Relaxed structures from a DFT study of Ge on Ga's site in GaSb (F-43m)

They can include metastable forms and reference structures, such as a clean host or a free molecule. Learned potentials proposed many of the starting structures, and made any amorphous part.

A periodic cell (Ga26GeSb27, net moment 1 μB), relaxed in HSE06:
54
Lattice="9.157 0 -9.157 0 9.157 -9.157 9.157 9.157 0" pbc="T T T"
Ga 15.259 15.263 -18.298
Sb 10.67 10.695 -16.802
Sb 13.728 13.727 -16.79
Sb 16.72 16.787 -16.704
Ga 12.209 15.252 -15.26
Ga 18.306 15.257 -15.251
Sb 10.679 7.631 -13.735
Sb 7.622 10.686 -13.73
Sb 13.733 10.676 -13.737
Sb 10.679 13.727 -13.741
Sb 16.787 13.73 -13.73
Sb 13.737 16.771 -13.734
Ga 6.11 6.1 -12.205
Ga 9.156 9.159 -12.208
Ga 6.113 12.22 -12.201
Ga 12.211 12.207 -12.21
Ga 9.174 15.264 -12.208
Sb 10.686 4.59 -10.686
Sb 7.631 7.634 -10.683
Sb 13.741 7.635 -10.674
Sb 4.584 10.686 -10.691
Sb 10.683 10.686 -10.682
Sb 16.786 10.727 -10.68
Sb 13.742 13.731 -10.684
Sb 7.637 13.755 -10.675
Sb 10.772 16.786 -10.746
Ga 3.065 6.097 -9.163
Ga 9.158 6.108 -9.155
Ga 6.105 9.159 -9.157
Ga 12.208 9.157 -9.154
Ga 9.157 12.211 -9.156
Ge 9.139 18.248 -9.174
Ga 6.096 3.06 -9.139
Sb 7.627 4.591 -7.627
Sb 4.579 7.631 -7.635
Sb 10.685 7.631 -7.627
Sb 7.631 10.686 -7.63
Sb 13.729 10.686 -7.624
Sb 10.678 13.75 -7.636
Ga 6.067 0.005 -6.068
Ga 9.139 3.048 -6.105
Ga 3.046 3.061 -6.108
Ga 6.104 6.112 -6.096
Ga 3.042 9.148 -6.115
Ga 9.159 9.157 -6.104
Ga 6.103 12.207 -6.102
Sb 4.579 4.58 -4.577
Sb 7.639 7.634 -4.571
Sb 10.689 10.685 -4.582
Ga 3.089 0.005 -3.089
Ga 0.016 3.058 -3.058
Ga 3.059 6.112 -3.052
Ga 6.115 9.156 -3.041
Ga 3.052 3.049 -0.018

A periodic cell (Ga26GeSb27, charge -1), relaxed in HSE06:
54
Lattice="9.157 0 -9.157 0 9.157 -9.157 9.157 9.157 0" pbc="T T T"
Ga 12.093 12.089 -18.224
Ga 15.204 15.224 -18.23
Sb 10.383 10.438 -17.086
Sb 13.659 13.667 -16.788
Sb 16.725 16.767 -16.698
Ga 12.078 9.283 -15.394
Ga 9.251 12.095 -15.374
Ga 9.17 6.112 -15.222
Ga 6.107 9.201 -15.187
Ga 15.251 12.223 -15.249
Ga 12.227 15.248 -15.245
Sb 13.675 10.69 -13.796
Sb 10.684 13.675 -13.805
Sb 10.712 7.678 -13.744
Sb 7.667 10.742 -13.717
Sb 16.8 13.722 -13.708
Sb 13.758 16.785 -13.707
Ga 9.246 15.233 -12.258
Ga 6.136 6.105 -12.177
Ga 12.232 6.161 -12.184
Ga 3.121 9.199 -12.199
Ga 9.168 9.17 -12.205
Ga 15.248 9.288 -12.224
Ga 12.224 12.226 -12.221
Ga 6.143 12.26 -12.173
Sb 10.736 4.597 -10.651
Sb 7.656 7.647 -10.659
Sb 13.785 7.679 -10.661
Sb 10.7 10.705 -10.675
Sb 13.763 13.725 -10.669
Sb 7.663 13.804 -10.651
Sb 10.768 16.776 -10.726
Sb 4.599 10.74 -10.647
Sb 16.838 10.722 -10.627
Ga 6.132 3.076 -9.103
Ga 3.094 6.113 -9.139
Ga 9.176 6.1 -9.138
Ga 6.111 9.169 -9.145
Ga 12.225 9.173 -9.141
Ga 9.168 12.227 -9.147
Sb 7.663 4.598 -7.575
Sb 10.704 7.642 -7.613
Sb 4.573 7.679 -7.599
Sb 7.643 10.704 -7.615
Sb 13.745 10.703 -7.598
Sb 10.697 13.76 -7.616
Ga 3.077 3.094 -6.077
Ga 6.133 6.162 -6.078
Ga 9.178 9.173 -6.09
Sb 4.606 4.627 -4.551
Sb 10.716 10.702 -4.566
Sb 7.657 7.681 -4.528
Ga 0.05 3.073 -3.021
Ge 8.214 8.136 -0.932

A periodic cell (Ga26GeSb27, charge -3), relaxed in HSE06:
54
Lattice="9.157 0 -9.157 0 9.157 -9.157 9.157 9.157 0" pbc="T T T"
Ga 12.074 12.089 -18.246
Sb 10.495 10.399 -16.975
Sb 13.674 13.622 -16.794
Sb 16.701 16.825 -16.767
Ga 9.226 12.093 -15.395
Ga 9.142 6.206 -15.253
Ga 12.206 15.191 -15.264
Ga 12.239 9.355 -15.239
Ga 15.252 12.201 -15.206
Sb 7.624 10.721 -13.755
Sb 10.678 13.626 -13.792
Sb 10.737 7.695 -13.736
Sb 16.824 13.759 -13.741
Sb 13.734 16.753 -13.737
Sb 13.901 10.639 -13.566
Ga 6.119 6.091 -12.196
Ga 12.193 6.13 -12.16
Ga 9.155 9.175 -12.222
Ga 12.262 12.2 -12.217
Ga 15.59 9.295 -11.877
Sb 10.716 16.827 -10.75
Sb 10.687 4.521 -10.726
Sb 7.646 7.635 -10.669
Sb 13.724 7.673 -10.68
Sb 4.563 10.719 -10.686
Sb 10.674 10.716 -10.673
Sb 13.733 13.759 -10.651
Sb 7.619 13.852 -10.696
Sb 8.3 1.87 -10.017
Ga 9.124 5.988 -9.181
Ga 3.071 6.197 -9.168
Ga 12.147 9.095 -9.16
Ga 6.095 9.172 -9.156
Ga 15.22 12.123 -9.197
Ga 9.131 12.278 -9.18
Ga 15.153 6.095 -9.08
Sb 10.65 7.548 -7.657
Sb 7.579 4.515 -7.623
Sb 4.585 7.691 -7.572
Sb 7.641 10.714 -7.635
Sb 13.649 10.68 -7.636
Sb 10.666 13.826 -7.648
Ga 9.153 9.097 -6.157
Ga 3.029 3.116 -6.128
Ga 6.153 6.126 -6.111
Ga 15.203 9.179 -6.085
Sb 10.686 10.679 -4.658
Sb 4.573 4.637 -4.578
Sb 7.639 7.669 -4.58
Ga 9.245 6.101 -3.149
Ga 12.233 9.173 -3.103
Ga 9.128 12.129 -3.093
Ga 6.115 3.101 -3.042
Ge 8.147 8.391 -1.01

A periodic cell (Ga26GeSb27, charge -2, net moment 1 μB), relaxed in HSE06:
54
Lattice="9.157 0 -9.157 0 9.157 -9.157 9.157 9.157 0" pbc="T T T"
Ga 12.064 12.083 -18.242
Ga 15.192 15.198 -18.201
Sb 10.375 10.409 -17.098
Sb 13.642 13.635 -16.784
Sb 16.737 16.784 -16.726
Ga 12.106 9.328 -15.366
Ga 9.234 12.088 -15.406
Ga 12.215 15.235 -15.256
Ga 9.155 6.134 -15.228
Ga 15.242 12.212 -15.225
Sb 10.717 7.692 -13.753
Sb 10.69 13.64 -13.824
Sb 13.754 10.643 -13.715
Sb 7.649 10.736 -13.75
Sb 16.8 13.734 -13.708
Sb 13.743 16.792 -13.728
Ga 9.277 15.203 -12.273
Ga 9.188 3.056 -12.177
Ga 6.123 6.119 -12.19
Ga 12.239 6.189 -12.177
Ga 9.163 9.184 -12.221
Ga 12.246 12.213 -12.227
Ga 6.137 12.256 -12.177
Ga 15.396 9.306 -12.076
Sb 10.733 4.608 -10.674
Sb 7.65 7.659 -10.666
Sb 4.568 10.733 -10.664
Sb 10.693 10.713 -10.678
Sb 13.763 13.736 -10.67
Sb 7.658 13.811 -10.658
Sb 10.746 16.791 -10.722
Sb 13.802 7.682 -10.636
Sb 17.031 10.706 -10.439
Ga 3.086 6.132 -9.156
Ga 6.133 3.054 -9.129
Ga 9.165 6.093 -9.145
Ga 6.096 9.181 -9.149
Ga 12.213 9.166 -9.143
Ga 9.163 12.241 -9.149
Sb 7.638 4.604 -7.579
Sb 10.69 7.641 -7.62
Sb 4.561 7.692 -7.594
Sb 7.637 10.711 -7.618
Sb 13.719 10.734 -7.615
Sb 10.689 13.788 -7.623
Ga 6.077 0.036 -6.077
Ga 3.069 3.116 -6.085
Ga 6.137 6.187 -6.073
Ga 9.17 9.166 -6.093
Sb 4.604 4.648 -4.551
Sb 10.7 10.732 -4.589
Sb 7.677 7.679 -4.508
Ga 3.082 0.034 -3.075
Ge 8.163 8.009 -0.992

A periodic cell (Ga26GeSb27, charge +1), relaxed in DD-RSH-CAM:
54
Lattice="9.157 0 -9.157 0 9.157 -9.157 9.157 9.157 0" pbc="T T T"
Sb 10.701 10.698 -16.766
Sb 13.743 13.745 -16.779
Sb 16.79 16.782 -16.79
Sb 10.685 7.633 -13.72
Sb 7.634 10.681 -13.727
Sb 13.738 10.699 -13.733
Sb 10.693 13.744 -13.729
Sb 16.781 13.745 -13.739
Sb 13.736 16.793 -13.735
Ga 6.106 6.112 -12.207
Ga 9.158 9.157 -12.199
Ga 12.205 12.207 -12.201
Sb 10.677 4.589 -10.679
Sb 7.629 7.636 -10.683
Sb 13.721 7.63 -10.684
Sb 4.583 10.682 -10.676
Sb 10.683 10.685 -10.681
Sb 16.771 10.692 -10.701
Sb 7.63 13.721 -10.685
Sb 13.73 13.745 -10.689
Sb 10.68 16.784 -10.682
Ge 9.16 0.017 -9.153
Ga 9.156 6.116 -9.157
Ga 6.113 9.157 -9.154
Ga 12.202 9.155 -9.157
Ga 9.158 12.202 -9.155
Ga 6.095 3.062 -9.135
Ga 3.059 6.098 -9.124
Sb 7.634 4.589 -7.636
Sb 4.591 7.633 -7.628
Sb 10.683 7.634 -7.63
Sb 7.633 10.685 -7.63
Sb 13.729 10.681 -7.636
Sb 10.684 13.724 -7.628
Ga 6.102 0.022 -6.101
Ga 3.058 3.045 -6.101
Ga 9.131 3.066 -6.091
Ga 0.032 6.097 -6.095
Ga 6.101 6.091 -6.102
Ga 12.21 6.112 -6.105
Ga 3.067 9.125 -6.087
Ga 9.156 9.154 -6.111
Ga 6.113 12.208 -6.109
Sb 4.578 4.573 -4.578
Sb 7.629 7.628 -4.593
Sb 10.679 10.681 -4.587
Ga 3.057 0.022 -3.055
Ga 6.098 3.045 -3.054
Ga 0.024 3.062 -3.063
Ga 3.055 6.091 -3.054
Ga 9.126 6.095 -3.058
Ga 6.092 9.12 -3.066
Ga 3.063 3.066 -0.021
Ga 6.1 6.096 -0.032

A periodic cell (Ga26GeSb27, net moment 1 μB), relaxed in DD-RSH-CAM:
54
Lattice="9.157 0 -9.157 0 9.157 -9.157 9.157 9.157 0" pbc="T T T"
Ga 15.261 15.264 -18.298
Sb 10.667 10.691 -16.806
Sb 13.728 13.727 -16.792
Sb 16.725 16.793 -16.709
Ga 9.15 6.101 -15.252
Ga 15.259 12.206 -15.259
Ga 12.209 15.251 -15.261
Sb 10.679 7.631 -13.735
Sb 7.623 10.686 -13.73
Sb 13.733 10.674 -13.737
Sb 10.677 13.727 -13.741
Sb 16.788 13.729 -13.73
Sb 13.737 16.77 -13.734
Ga 6.11 6.099 -12.205
Ga 9.156 9.159 -12.208
Ga 6.114 12.22 -12.201
Ga 12.211 12.207 -12.211
Ga 9.174 15.266 -12.206
Sb 10.687 4.592 -10.686
Sb 7.631 7.634 -10.683
Sb 13.741 7.635 -10.675
Sb 4.585 10.686 -10.691
Sb 10.684 10.687 -10.683
Sb 16.789 10.724 -10.676
Sb 13.742 13.73 -10.684
Sb 7.637 13.756 -10.675
Sb 10.767 16.792 -10.74
Ga 3.064 6.098 -9.163
Ga 9.158 6.108 -9.155
Ga 6.105 9.159 -9.157
Ga 12.208 9.157 -9.154
Ga 9.156 12.211 -9.157
Ge 9.139 18.249 -9.175
Ga 6.098 3.058 -9.137
Sb 7.627 4.592 -7.626
Sb 4.579 7.631 -7.634
Sb 10.686 7.631 -7.627
Sb 7.631 10.686 -7.63
Sb 13.728 10.686 -7.624
Sb 10.677 13.75 -7.636
Ga 6.068 0.007 -6.069
Ga 9.138 3.046 -6.108
Ga 3.046 3.061 -6.108
Ga 6.104 6.112 -6.096
Ga 3.04 9.148 -6.117
Ga 9.158 9.157 -6.104
Sb 4.579 4.58 -4.577
Sb 7.639 7.634 -4.57
Sb 10.688 10.685 -4.582
Ga 3.088 0.006 -3.088
Ga 0.018 3.057 -3.056
Ga 3.06 6.112 -3.053
Ga 6.116 9.156 -3.039
Ga 3.05 3.047 -0.019

A periodic cell (Ga26GeSb27, charge -1), relaxed in DD-RSH-CAM:
54
Lattice="9.157 0 -9.157 0 9.157 -9.157 9.157 9.157 0" pbc="T T T"
Ga 12.078 12.072 -18.22
Ga 15.2 15.221 -18.223
Sb 10.345 10.404 -17.124
Sb 13.649 13.657 -16.789
Sb 16.73 16.776 -16.7
Ga 12.062 9.292 -15.41
Ga 9.257 12.08 -15.389
Ga 9.173 6.115 -15.22
Ga 6.108 9.207 -15.184
Ga 15.25 12.224 -15.249
Ga 12.229 15.25 -15.243
Sb 13.668 10.688 -13.803
Sb 10.683 13.667 -13.815
Sb 10.717 7.682 -13.744
Sb 7.671 10.748 -13.713
Sb 16.801 13.72 -13.707
Sb 13.76 16.786 -13.704
Ga 9.253 15.232 -12.26
Ga 6.138 6.105 -12.176
Ga 12.238 6.166 -12.182
Ga 3.124 9.205 -12.197
Ga 9.169 9.17 -12.205
Ga 15.252 9.3 -12.222
Ga 12.225 12.228 -12.222
Ga 6.146 12.267 -12.17
Sb 7.657 7.646 -10.658
Sb 13.793 7.684 -10.658
Sb 10.701 10.705 -10.676
Sb 13.764 13.723 -10.667
Sb 10.765 16.787 -10.719
Sb 10.743 4.599 -10.65
Sb 4.604 10.747 -10.644
Sb 16.856 10.718 -10.609
Sb 7.667 13.81 -10.647
Ga 6.135 3.076 -9.098
Ga 3.095 6.115 -9.137
Ga 9.176 6.098 -9.138
Ga 6.112 9.169 -9.145
Ga 12.224 9.172 -9.142
Ga 9.168 12.226 -9.148
Sb 7.665 4.6 -7.569
Sb 10.704 7.64 -7.614
Sb 4.573 7.683 -7.594
Sb 7.642 10.704 -7.614
Sb 13.743 10.702 -7.598
Sb 10.696 13.761 -7.617
Ga 3.078 3.096 -6.077
Ga 6.135 6.167 -6.073
Ga 9.178 9.172 -6.091
Sb 4.606 4.629 -4.551
Sb 10.716 10.702 -4.567
Sb 7.66 7.686 -4.52
Ga 0.056 3.074 -3.018
Ge 8.196 8.116 -0.949

A periodic cell (Ga26GeSb27, charge -3), relaxed in DD-RSH-CAM:
54
Lattice="9.157 0 -9.157 0 9.157 -9.157 9.157 9.157 0" pbc="T T T"
Ga 12.067 12.078 -18.253
Sb 10.491 10.376 -16.979
Sb 13.663 13.616 -16.796
Sb 16.704 16.83 -16.766
Ga 9.219 12.084 -15.403
Ga 9.148 6.209 -15.253
Ga 12.209 15.195 -15.261
Ga 12.244 9.346 -15.235
Ga 15.251 12.205 -15.208
Sb 10.677 13.62 -13.803
Sb 10.741 7.692 -13.727
Sb 7.619 10.725 -13.745
Sb 16.824 13.764 -13.744
Sb 13.737 16.755 -13.735
Sb 13.903 10.642 -13.564
Ga 6.122 6.094 -12.194
Ga 12.202 6.127 -12.156
Ga 9.152 9.176 -12.221
Ga 12.26 12.205 -12.218
Ga 15.593 9.31 -11.873
Sb 10.684 4.52 -10.731
Sb 7.648 7.636 -10.668
Sb 13.731 7.682 -10.683
Sb 4.574 10.723 -10.691
Sb 10.673 10.717 -10.676
Sb 13.731 13.763 -10.65
Sb 7.625 13.865 -10.689
Sb 10.716 16.831 -10.745
Sb 8.315 1.866 -10.001
Ga 9.12 5.982 -9.185
Ga 3.073 6.2 -9.163
Ga 12.141 9.093 -9.163
Ga 6.097 9.172 -9.158
Ga 15.216 12.117 -9.203
Ga 9.129 12.277 -9.182
Ga 15.147 6.096 -9.077
Sb 10.648 7.538 -7.66
Sb 10.662 13.825 -7.652
Sb 7.572 4.515 -7.626
Sb 4.596 7.686 -7.567
Sb 7.639 10.716 -7.635
Sb 13.643 10.677 -7.639
Ga 9.151 9.096 -6.162
Ga 3.026 3.118 -6.13
Ga 6.158 6.124 -6.101
Ga 15.204 9.186 -6.081
Sb 10.684 10.674 -4.663
Sb 4.571 4.634 -4.58
Sb 7.637 7.679 -4.571
Ga 9.249 6.101 -3.153
Ga 3.081 0.022 -3.101
Ga 9.122 12.123 -3.097
Ga 6.12 3.116 -3.037
Ge 8.141 8.377 -1.016

A periodic cell (Ga26GeSb27, charge -2, net moment 1 μB), relaxed in DD-RSH-CAM:
54
Lattice="9.157 0 -9.157 0 9.157 -9.157 9.157 9.157 0" pbc="T T T"
Ga 12.056 12.07 -18.246
Ga 15.186 15.192 -18.194
Sb 10.352 10.387 -17.12
Sb 13.629 13.627 -16.782
Sb 16.741 16.789 -16.725
Ga 12.099 9.329 -15.374
Ga 9.229 12.075 -15.414
Ga 12.219 15.24 -15.253
Ga 9.16 6.135 -15.225
Ga 15.241 12.216 -15.225
Sb 10.691 13.632 -13.838
Sb 10.72 7.694 -13.747
Sb 13.749 10.645 -13.719
Sb 7.645 10.74 -13.74
Sb 16.801 13.735 -13.707
Sb 13.746 16.796 -13.724
Ga 9.283 15.197 -12.279
Ga 9.189 3.057 -12.174
Ga 6.125 6.12 -12.189
Ga 12.246 6.192 -12.174
Ga 9.16 9.185 -12.219
Ga 12.245 12.218 -12.228
Ga 6.141 12.27 -12.174
Ga 15.393 9.307 -12.078
Sb 10.736 4.612 -10.673
Sb 7.649 7.659 -10.666
Sb 4.579 10.739 -10.669
Sb 10.693 10.715 -10.682
Sb 13.764 13.738 -10.669
Sb 7.664 13.817 -10.651
Sb 10.746 16.795 -10.718
Sb 13.805 7.687 -10.628
Sb 17.037 10.694 -10.432
Ga 3.09 6.133 -9.15
Ga 6.097 9.183 -9.152
Ga 6.135 3.054 -9.127
Ga 9.164 6.094 -9.147
Ga 12.208 9.169 -9.144
Ga 9.163 12.237 -9.149
Sb 7.639 4.608 -7.578
Sb 10.689 7.638 -7.621
Sb 4.57 7.692 -7.591
Sb 7.633 10.714 -7.618
Sb 13.715 10.735 -7.617
Sb 10.685 13.787 -7.626
Ga 6.077 0.043 -6.073
Ga 3.068 3.118 -6.086
Ga 6.14 6.188 -6.065
Ga 9.17 9.169 -6.099
Sb 4.602 4.647 -4.552
Sb 10.697 10.733 -4.592
Sb 7.685 7.683 -4.506
Ga 3.086 0.041 -3.075
Ge 8.16 7.984 -0.995

A periodic cell (Ga26GeSb27, atomic moments summing to 0.5 μB), relaxed in r2SCAN+rVV10:
54
Lattice="9.157 0 -9.157 0 9.157 -9.157 9.157 9.157 0" pbc="T T T"
Ga 15.262 15.262 -18.305
Sb 10.683 10.71 -16.786
Sb 13.731 13.73 -16.792
Sb 16.725 16.785 -16.713
Ga 15.26 12.209 -15.26
Ga 12.211 15.256 -15.259
Ga 18.309 15.255 -15.258
Sb 10.676 7.629 -13.736
Sb 7.624 10.678 -13.731
Sb 13.734 10.677 -13.737
Sb 10.677 13.73 -13.739
Sb 16.789 13.732 -13.733
Sb 13.736 16.78 -13.734
Ga 9.158 9.155 -12.206
Ga 6.111 12.21 -12.202
Ga 12.211 12.21 -12.21
Ga 9.165 15.263 -12.208
Ga 15.263 15.258 -12.209
Sb 10.688 4.587 -10.69
Sb 7.63 7.63 -10.682
Sb 13.737 7.632 -10.677
Sb 4.582 10.682 -10.69
Sb 10.685 10.687 -10.686
Sb 16.774 10.736 -10.69
Sb 7.637 13.748 -10.676
Sb 13.739 13.734 -10.682
Sb 10.765 16.781 -10.743
Ga 9.156 6.1 -9.156
Ga 6.105 9.155 -9.156
Ga 12.205 9.154 -9.157
Ga 9.155 12.204 -9.158
Ga 12.217 15.253 -9.16
Ge 9.142 18.266 -9.173
Ga 6.09 3.062 -9.141
Sb 7.621 4.589 -7.623
Sb 4.579 7.629 -7.634
Sb 10.683 7.628 -7.63
Sb 7.628 10.685 -7.629
Sb 13.728 10.681 -7.63
Sb 10.675 13.743 -7.64
Ga 9.138 3.051 -6.098
Ga 6.099 6.105 -6.096
Ga 3.046 9.142 -6.109
Ga 9.156 9.154 -6.107
Ga 15.23 9.156 -6.078
Ga 12.2 12.208 -6.11
Sb 4.575 4.571 -4.577
Sb 7.635 7.632 -4.576
Sb 10.683 10.681 -4.582
Ga 0.011 3.059 -3.062
Ga 3.056 6.106 -3.054
Ga 12.237 9.156 -3.083
Ga 6.111 9.147 -3.045
Ga 3.057 3.051 -0.015
